SbSeI (P63mc)

SbSeI was built from SbSeCl (P63mc) by replacing Cl by I.

Quantum ESPRESSO relaxed the cell in rev-vdW-DF2, with GBRV 1.5 ultrasoft PBE pseudopotentials, cutoffs of 40 Ry for the orbitals and 320 Ry for the density, and Gaussian smearing of 0.02 eV. A copy was also relaxed with the hybrid HSE06+D3(BJ) (VASP).

Computing times, on virtual CPUs of a shared AMD EPYC server
Method | k-points | One run
rev-vdW-DF2 (Quantum ESPRESSO) | 8×8×2 | 3.7 min on 2 CPUs
r2SCAN+D3(BJ) (VASP) | 8×8×2 | not given
SCAN+rVV10 (VASP) | 8×8×2 | not given
r2SCANh (VASP) | 4×4×1 | not given
HSE06+D3(BJ) (VASP) | 6×6×2 | not given
One run is the wall time to compute the 6-atom cell from scratch, at fixed geometry with those k-points, plus any analysis of its bands, orbitals and charges, which differs between methods. Semilocal runs correct the energies, forces and stresses of HSE06+D3(BJ) (VASP) for a coarse k-mesh, and a single run's time leaves them out.

Spin-orbit coupling is left out of the properties listed below, though the crystal holds I and Sb. The formation energy's elemental references include the I2 molecule. For the thermal conductivity, force constants were fitted to randomly displaced supercells, with k-meshes of their own, for the phonons' Boltzmann equation with three-phonon, four-phonon and isotope scattering. The crystal is perfect, ordered and at its 0 K volume, and conduction and scattering by electrons are left out. With PBEsol, half of about 90 measured crystals came within a fifth and nine in ten within a factor of 1.7, not counting the softest and most anharmonic, for which no value is given. Heat that tunnels between modes is added, by Wigner's formula. In four layered crystals, rev-vdW-DF2 came within 35% along the layers and up to twice too high across them. A learned potential lacks long-range dipole forces, and is typically 10 to 25% from DFT. HSE06+D3(BJ) (VASP): In tests on layered crystals, this functional made a layer's own lattice about 1% too small, and put the layers about 3% too close. The HSE06+D3(BJ) k-mesh is coarse, which can put its gap about 0.05 eV off.

Property | Method and value
Band gap (eV) | rev-vdW-DF2 gives 1.16, HSE06+D3(BJ) gives 1.58
Formation energy (eV/atom) | rev-vdW-DF2 gives −0.438, HSE06+D3(BJ) gives −0.455
Volume per atom (Å³) | rev-vdW-DF2 gives 33.08, HSE06+D3(BJ) gives 30.64
Mean lattice thermal conductivity at 300 K (W/(m K)) | rev-vdW-DF2 gives 1.93

In rev-vdW-DF2 the valence edge is mainly Se p; the conduction edge is mainly Sb p and I p. In VASP, rev-vdW-DF2 gives a mean lattice thermal conductivity at 300 K of 2.09 W/(m K).

A sample of this composition has been made, with a cell that fits Pnma (Caño et al., 2025).

At 0 K, rev-vdW-DF2 finds no imaginary vibration at the zone centre.

Hexagonal, P63mc (No. 186), with a = 4.133 Å, c = 13.419 Å
I 2a (0, 0, 0.1470)
Se 2b (1/3, 2/3, 0.3767)
Sb 2b (2/3, 1/3, 0.4881)